Computed properties of NbMnFe4 (P63mc)

This crystal was modelled from TaMnFe4 (P63mc; itself made from Fe2W by substitution) by replacing Ta by Nb.

Structure relaxed by PBEsol in the program VASP. Relaxed separately: the machine-learned potential SevenNet-0.

Computing times, on virtual CPUs of a shared server
Method | k-points | One run
PBEsol (VASP) | 7×7×4 | 2.3 min on 6 CPUs
SevenNet-0 | n/a | under 1 s on 1 CPU
One run is the wall time to compute the 12-atom cell from scratch, at fixed geometry with those k-points, plus any analysis of its bands, orbitals and charges, which differs between methods.

The density of states is a broadened average over interpolated bands, and can be 20% or more from the value at the Fermi level itself. The formation energy's elemental references include antiferromagnetic fcc Mn. The spins were started parallel, and another order may lie lower.

data_NbMnFe4
_symmetry_space_group_name_H-M 'P63mc'
_symmetry_Int_Tables_number 186
_cell_length_a 4.661
_cell_length_b 4.661
_cell_length_c 7.572
_cell_angle_alpha 90
_cell_angle_beta 90
_cell_angle_gamma 120
loop_
_atom_site_label
_atom_site_fract_x
_atom_site_fract_y
_atom_site_fract_z
Mn1 0.6667 0.3333 0.4431
Fe1 0 0 0.494
Fe2 0.1698 0.3395 0.249
Nb1 0.6667 0.3333 0.0657

Property | PBEsol | SevenNet-0
Formation energy (eV/atom) | −0.086 | −0.098
Spin moment per atom (μB) | 1.28 | n/a
Volume per atom (Å³) | 11.87 | 12.43
Bulk modulus (GPa) | n/a | 143
Density of states within 0.4 eV of E_F (states/eV per atom) | 1.25 | n/a

It has no band gap in PBEsol, and the states at the Fermi level are mainly Fe d.

At 0 K, SevenNet-0 finds no imaginary vibration in a supercell of 48 atoms.